Relaxed structures: MnAlGe

The outermost plane of Al on both faces of a (001) film of MnAlGe was replaced by Mg, Ga or In. The film has 12 atoms in its cell. They relaxed, at the in-plane lattice that an earlier step gave it.

A (001) film of MnAlGe, about 12 Å thick, spin-polarized, relaxed in PBEsol (GPAW):
12
Lattice="3.8602 0 0 0 3.8602 0 0 0 22.2482" pbc="T T F"
Ge 1.93 0 6.387
Al 0 1.93 6.445
Mn 0 0 8.19
Mn 1.93 1.93 8.19
Ge 0 1.93 9.812
Al 1.93 0 9.905
Al 0 1.93 12.343
Ge 1.93 0 12.436
Mn 0 0 14.058
Mn 1.93 1.93 14.058
Al 1.93 0 15.803
Ge 0 1.93 15.861

A (001) film of MnAlGe, about 12 Å thick, with Mg for the outermost Al, spin-polarized, relaxed in PBEsol (GPAW):
12
Lattice="3.8602 0 0 0 3.8602 0 0 0 22.4726" pbc="T T F"
Mg 0 1.93 6.28
Ge 1.93 0 6.713
Mn 0 0 8.329
Mn 1.93 1.93 8.329
Ge 0 1.93 9.903
Al 1.93 0 10.041
Al 0 1.93 12.432
Ge 1.93 0 12.57
Mn 0 0 14.143
Mn 1.93 1.93 14.143
Ge 0 1.93 15.76
Mg 1.93 0 16.193

A (001) film of MnAlGe, about 12 Å thick, with Ga for the outermost Al, spin-polarized, relaxed in PBEsol (GPAW):
12
Lattice="3.8602 0 0 0 3.8602 0 0 0 22.4726" pbc="T T F"
Ge 1.93 0 6.433
Ga 0 1.93 6.537
Mn 0 0 8.293
Mn 1.93 1.93 8.293
Ge 0 1.93 9.925
Al 1.93 0 10.013
Ge 1.93 0 12.547
Al 0 1.93 12.46
Mn 0 0 14.18
Mn 1.93 1.93 14.18
Ga 1.93 0 15.936
Ge 0 1.93 16.039

A (001) film of MnAlGe, about 12 Å thick, with In for the outermost Al, spin-polarized, relaxed in PBEsol (GPAW):
12
Lattice="3.8602 0 0 0 3.8602 0 0 0 22.4726" pbc="T T F"
In 0 1.93 5.612
Ge 1.93 0 6.826
Mn 0 0 8.345
Mn 1.93 1.93 8.345
Ge 0 1.93 9.886
Al 1.93 0 10.058
Al 0 1.93 12.415
Ge 1.93 0 12.587
Mn 0 0 14.128
Mn 1.93 1.93 14.128
Ge 0 1.93 15.647
In 1.93 0 16.861
